Relaxed structures: La2Ir3CuP4

One point defect at a time was put into La2Ir3CuP4: La vacancy; Cu-on-La antisite; B interstitial. The perfect cell has 30 atoms. Its lattice was held, and the atoms relaxed.

La2Ir3CuP4 (P-4m2), relaxed in PBEsol:
{"group": "P-4m2", "cell": {"a": 4.201, "c": 9.431}, "sites": [["Cu", "1b", 0.5, 0.5, 0], ["Ir", "1a", 0, 0, 0], ["Ir", "2g", 0, 0.5, 0.3881], ["La", "2g", 0, 0.5, 0.7468], ["P", "1c", 0.5, 0.5, 0.5], ["P", "1d", 0, 0, 0.5], ["P", "2g", 0, 0.5, 0.1332]]}

La2Ir3CuP4 (P-4m2), relaxed in r2SCAN:
{"group": "P-4m2", "cell": {"a": 4.247, "c": 9.471}, "sites": [["Cu", "1b", 0.5, 0.5, 0], ["Ir", "1a", 0, 0, 0], ["Ir", "2g", 0, 0.5, 0.3902], ["La", "2g", 0, 0.5, 0.7465], ["P", "1c", 0.5, 0.5, 0.5], ["P", "1d", 0, 0, 0.5], ["P", "2g", 0, 0.5, 0.1329]]}

A neutral La vacancy in La2Ir3CuP4 (P-4m2), 30-atom cell, relaxed in PBEsol:
29
Lattice="4.201 4.201 0 8.4021 -4.201 0 0 0 -9.4307" pbc="T T T"
Ir 8.373 -4.114 -9.386
Cu 6.438 -2.066 -9.39
Cu 10.366 -2.135 -9.39
Ir 8.431 -0.087 -9.386
Ir 4.201 0 -9.422
Cu 6.302 2.101 -9.41
P 2.099 -0.052 -8.176
P 10.503 0 -8.206
P 6.303 0.052 -8.176
La 4.21 -2.104 -7.036
La 4.192 2.104 -7.036
Ir 2.094 -0.005 -5.773
Ir 6.308 0.005 -5.773
Ir 10.503 0 -5.834
P 8.387 -4.171 -4.753
P 6.324 -2.109 -4.767
P 10.48 -2.092 -4.767
P 8.418 -0.03 -4.753
P 4.201 0 -4.706
P 6.302 2.101 -4.706
Ir 8.402 -2.101 -3.659
Ir 4.186 2.119 -3.659
Ir 8.418 2.082 -3.659
La 2.118 -0.009 -2.387
La 6.284 0.009 -2.387
La 10.503 0 -2.395
P 8.402 -2.101 -1.297
P 4.168 2.142 -1.213
P 8.435 2.059 -1.213

A neutral Cu-on-La antisite in La2Ir3CuP4 (P-4m2), 30-atom cell, relaxed in PBEsol:
30
Lattice="4.201 4.201 0 8.4021 -4.201 0 0 0 -9.4307" pbc="T T T"
Cu 6.24 -2.074 -9.428
Ir 4.129 0.169 -9.398
Cu 6.254 2.119 -9.415
Ir 8.413 -4.09 -9.338
Ir 8.447 -0.551 -9.047
P 6.289 0.054 -8.182
P 10.523 0.094 -8.181
P 2.1 -0.062 -8.149
Cu 9.387 -2.244 -7.329
La 4.171 -2.076 -7.038
La 4.196 2.136 -7.005
Ir 10.355 -0.088 -5.817
Ir 6.262 0.012 -5.761
Ir 2.023 0.07 -5.762
P 6.247 -2.143 -4.793
P 12.476 0.044 -4.762
P 10.394 -2.091 -4.654
P 4.164 0.039 -4.704
P 8.314 0.009 -4.67
P 6.253 2.14 -4.711
Ir 4.165 -2.07 -3.659
Ir 8.281 -2.11 -3.615
Ir 4.134 2.149 -3.649
La 2.057 0.012 -2.401
La 10.373 0.018 -2.317
La 6.28 0.057 -2.324
P 8.327 -2.166 -1.279
P 4.176 -1.899 -1.256
P 4.139 2.217 -1.243
Cu 2.119 2.017 -0.092

A neutral Cu-on-La antisite in La2Ir3CuP4 (P-4m2), 30-atom cell, relaxed in r2SCAN:
30
Lattice="4.2468 4.2468 0 8.4935 -4.2468 0 0 0 -9.4705" pbc="T T T"
Ir 8.5 -4.126 -9.387
Ir 4.149 0.194 -9.445
Cu 6.328 2.133 -9.448
Ir 8.535 -0.637 -9.038
P 2.12 -0.06 -8.187
P 6.37 0.052 -8.221
P 10.62 0.079 -8.222
Cu 9.493 -2.303 -7.331
La 4.23 -2.101 -7.079
La 4.244 2.165 -7.034
Ir 10.476 -0.08 -5.824
Ir 6.333 0.017 -5.768
Ir 2.044 0.068 -5.768
P 6.324 -2.158 -4.812
P 12.614 0.053 -4.774
P 10.504 -2.111 -4.687
P 4.212 0.049 -4.728
P 8.408 0.021 -4.695
P 6.322 2.164 -4.732
Ir 4.214 -2.085 -3.702
Ir 4.173 2.175 -3.683
Ir 8.375 -2.124 -3.643
La 2.076 0.014 -2.423
La 10.48 0.025 -2.326
La 6.352 0.074 -2.339
P 8.415 -2.195 -1.289
P 4.237 -1.867 -1.281
P 4.17 2.253 -1.237
Cu 2.126 2.005 -0.082
Cu 6.32 -2.115 -0.003

A neutral B interstitial in La2Ir3CuP4 (P-4m2), 30-atom cell, relaxed in PBEsol:
31
Lattice="4.201 4.201 0 8.4021 -4.201 0 0 0 -9.4307" pbc="T T T"
Cu 2.411 2.002 -9.349
Ir 4.217 3.753 -9.27
P 10.484 0.033 -8.266
P 2.14 -0.003 -8.183
P 6.296 -0.003 -8.183
La 8.394 -2.081 -7.1
La 4.196 -2.077 -7.033
La 4.224 2.067 -6.928
Ir 2.079 0.028 -5.787
Ir 6.292 0.023 -5.788
Ir 10.482 0.026 -5.827
P 8.364 -4.146 -4.756
P 6.275 -2.085 -4.76
P 8.399 0.05 -4.761
P 10.468 -2.055 -4.75
P 4.173 0.024 -4.74
P 6.291 2.138 -4.736
Ir 4.19 -2.071 -3.68
Ir 8.377 -2.044 -3.724
Ir 4.16 2.149 -3.7
La 6.224 0.088 -2.499
La 2.067 0.022 -2.437
La 10.501 0.044 -2.369
P 8.056 -1.689 -1.411
P 4.251 1.989 -1.365
P 4.112 -2.004 -1.321
B 9.048 -2.887 -0.437
Cu 6.101 -1.993 -0.028
Ir 4.237 -0.004 -0.034
Ir 8.344 0.242 -0.022
Cu 6.296 2.062 -0.043

A neutral B interstitial in La2Ir3CuP4 (P-4m2), 30-atom cell, relaxed in r2SCAN:
31
Lattice="4.2468 4.2468 0 8.4935 -4.2468 0 0 0 -9.4705" pbc="T T T"
Cu 2.411 1.943 -9.384
Ir 4.206 3.754 -9.328
P 10.585 0.016 -8.303
P 2.151 -0.035 -8.208
P 6.376 0.003 -8.226
La 4.247 -2.093 -7.055
La 8.478 -2.103 -7.128
La 4.268 2.094 -6.946
Ir 2.101 0.032 -5.788
Ir 6.362 0.032 -5.797
Ir 10.602 0.034 -5.828
P 8.458 -4.186 -4.769
P 6.352 -2.098 -4.779
P 10.586 -2.07 -4.769
P 4.222 0.026 -4.76
P 8.493 0.057 -4.783
P 6.362 2.163 -4.754
Ir 8.477 -2.056 -3.754
Ir 4.24 -2.088 -3.714
Ir 4.205 2.172 -3.73
La 2.089 0.017 -2.462
La 6.308 0.09 -2.51
La 10.64 0.078 -2.386
P 8.219 -1.674 -1.401
P 4.297 1.996 -1.379
P 4.162 -2.012 -1.331
B 9.081 -2.98 -0.438
Cu 6.161 -1.991 -0.022
Ir 4.287 -0.001 -0.049
Ir 8.446 0.293 -0.025
Cu 6.357 2.093 -0.044
